Relaxed structures: Ti3Pd4

In Ti3Pd4, every Pd atom was replaced by Co, Ni or Pt. Each began in the structure of Ti3Pd4, and the atoms and the lattice relaxed within its symmetry.

Ti3Pd4 (I4/mmm), relaxed in PBEsol (our DFT code):
{"group": "I4/mmm", "cell": {"a": 3.225, "c": 20.403}, "sites": [["Pd", "4e", 0, 0, 0.147], ["Pd", "4e", 0, 0, 0.4333], ["Ti", "2a", 0, 0, 0], ["Ti", "4e", 0, 0, 0.293]]}

Ti3Pd4 (I4/mmm), relaxed in vdW-DF-cx (VASP):
{"group": "I4/mmm", "cell": {"a": 3.228, "c": 20.444}, "sites": [["Pd", "4e", 0, 0, 0.1469], ["Pd", "4e", 0, 0, 0.4333], ["Ti", "2a", 0, 0, 0], ["Ti", "4e", 0, 0, 0.2928]]}

Ti3Pd4 (I4/mmm), relaxed in GAM (VASP):
{"group": "I4/mmm", "cell": {"a": 3.23, "c": 21.61}, "sites": [["Pd", "4e", 0, 0, 0.1455], ["Pd", "4e", 0, 0, 0.4339], ["Ti", "2a", 0, 0, 0], ["Ti", "4e", 0, 0, 0.2902]]}

Ti3Pd4 (I4/mmm), relaxed in HSE06 (our DFT code):
{"group": "I4/mmm", "cell": {"a": 3.221, "c": 20.857}, "sites": [["Pd", "4e", 0, 0, 0.1471], ["Pd", "4e", 0, 0, 0.4343], ["Ti", "2a", 0, 0, 0], ["Ti", "4e", 0, 0, 0.2933]]}

Ti3Pd4 (I4/mmm), relaxed in HSE12s (our DFT code):
{"group": "I4/mmm", "cell": {"a": 3.211, "c": 20.919}, "sites": [["Pd", "4e", 0, 0, 0.147], ["Pd", "4e", 0, 0, 0.4345], ["Ti", "2a", 0, 0, 0], ["Ti", "4e", 0, 0, 0.2932]]}

Ti3Co4 (I4/mmm), spin-polarized, relaxed in PBEsol (our DFT code):
{"group": "I4/mmm", "cell": {"a": 2.962, "c": 20.066}, "sites": [["Co", "4e", 0, 0, 0.1387], ["Co", "4e", 0, 0, 0.4319], ["Ti", "2a", 0, 0, 0], ["Ti", "4e", 0, 0, 0.295]]}

Ti3Co4 (I4/mmm), spin-polarized, relaxed in GAM (VASP):
{"group": "I4/mmm", "cell": {"a": 3.001, "c": 20.778}, "sites": [["Co", "4e", 0, 0, 0.136], ["Co", "4e", 0, 0, 0.4299], ["Ti", "2a", 0, 0, 0], ["Ti", "4e", 0, 0, 0.2928]]}

Ti3Ni4 (I4/mmm), relaxed in GAM (VASP):
{"group": "I4/mmm", "cell": {"a": 3.065, "c": 19.76}, "sites": [["Ni", "4e", 0, 0, 0.1375], ["Ni", "4e", 0, 0, 0.4326], ["Ti", "2a", 0, 0, 0], ["Ti", "4e", 0, 0, 0.2961]]}

Ti3Ni4 (I4/mmm), relaxed in HSE06 (our DFT code):
{"group": "I4/mmm", "cell": {"a": 3.08, "c": 19.109}, "sites": [["Ni", "4e", 0, 0, 0.141], ["Ni", "4e", 0, 0, 0.4333], ["Ti", "2a", 0, 0, 0], ["Ti", "4e", 0, 0, 0.3013]]}

Ti3Ni4 (I4/mmm), relaxed in HSE12s (our DFT code):
{"group": "I4/mmm", "cell": {"a": 3.067, "c": 19.11}, "sites": [["Ni", "4e", 0, 0, 0.1408], ["Ni", "4e", 0, 0, 0.4336], ["Ti", "2a", 0, 0, 0], ["Ti", "4e", 0, 0, 0.3012]]}

Ti3Pt4 (I4/mmm), relaxed in PBEsol (our DFT code):
{"group": "I4/mmm", "cell": {"a": 3.317, "c": 19.8}, "sites": [["Pt", "4e", 0, 0, 0.1512], ["Pt", "4e", 0, 0, 0.4319], ["Ti", "2a", 0, 0, 0], ["Ti", "4e", 0, 0, 0.2955]]}

Ti3Pt4 (I4/mmm), relaxed in vdW-DF-cx (VASP):
{"group": "I4/mmm", "cell": {"a": 3.323, "c": 19.838}, "sites": [["Pt", "4e", 0, 0, 0.1515], ["Pt", "4e", 0, 0, 0.4319], ["Ti", "2a", 0, 0, 0], ["Ti", "4e", 0, 0, 0.2952]]}

Ti3Pt4 (I4/mmm), relaxed in GAM (VASP):
{"group": "I4/mmm", "cell": {"a": 3.296, "c": 20.723}, "sites": [["Pt", "4e", 0, 0, 0.1495], ["Pt", "4e", 0, 0, 0.4326], ["Ti", "2a", 0, 0, 0], ["Ti", "4e", 0, 0, 0.2916]]}

Ti3Pt4 (I4/mmm), relaxed in HSE06 (our DFT code):
{"group": "I4/mmm", "cell": {"a": 3.332, "c": 19.92}, "sites": [["Pt", "4e", 0, 0, 0.1519], ["Pt", "4e", 0, 0, 0.432], ["Ti", "2a", 0, 0, 0], ["Ti", "4e", 0, 0, 0.2972]]}

Ti3Pt4 (I4/mmm), relaxed in HSE12s (our DFT code):
{"group": "I4/mmm", "cell": {"a": 3.327, "c": 19.89}, "sites": [["Pt", "4e", 0, 0, 0.152], ["Pt", "4e", 0, 0, 0.4319], ["Ti", "2a", 0, 0, 0], ["Ti", "4e", 0, 0, 0.2974]]}

Ti3Ni4 (I4/mmm), held on the lattice of Ti3Pd4, relaxed in r2SCAN (our DFT code):
{"group": "I4/mmm", "cell": {"a": 3.242, "c": 20.669}, "sites": [["Ni", "4e", 0, 0, 0.1385], ["Ni", "4e", 0, 0, 0.4354], ["Ti", "2a", 0, 0, 0], ["Ti", "4e", 0, 0, 0.3088]]}

Ti3Ni4 (I4/mmm), held on the lattice of Ti3Pd4, relaxed in PBEsol (our DFT code):
{"group": "I4/mmm", "cell": {"a": 3.225, "c": 20.403}, "sites": [["Ni", "4e", 0, 0, 0.1394], ["Ni", "4e", 0, 0, 0.4351], ["Ti", "2a", 0, 0, 0], ["Ti", "4e", 0, 0, 0.3055]]}

Ti3Ni4 (I4/mmm), held on the lattice of Ti3Pd4, relaxed in GAM (VASP):
{"group": "I4/mmm", "cell": {"a": 3.23, "c": 21.616}, "sites": [["Ni", "4e", 0, 0, 0.1369], ["Ni", "4e", 0, 0, 0.4348], ["Ti", "2a", 0, 0, 0], ["Ti", "4e", 0, 0, 0.2965]]}

Ti3Ni4 (I4/mmm), held on the lattice of Ti3Pd4, relaxed in HSE06 (our DFT code):
{"group": "I4/mmm", "cell": {"a": 3.221, "c": 20.856}, "sites": [["Ni", "4e", 0, 0, 0.1357], ["Ni", "4e", 0, 0, 0.4358], ["Ti", "2a", 0, 0, 0], ["Ti", "4e", 0, 0, 0.3157]]}

Ti3Ni4 (I4/mmm), held on the lattice of Ti3Pd4, relaxed in HSE12s (our DFT code):
{"group": "I4/mmm", "cell": {"a": 3.211, "c": 20.914}, "sites": [["Ni", "4e", 0, 0, 0.1421], ["Ni", "4e", 0, 0, 0.4368], ["Ti", "2a", 0, 0, 0], ["Ti", "4e", 0, 0, 0.3047]]}
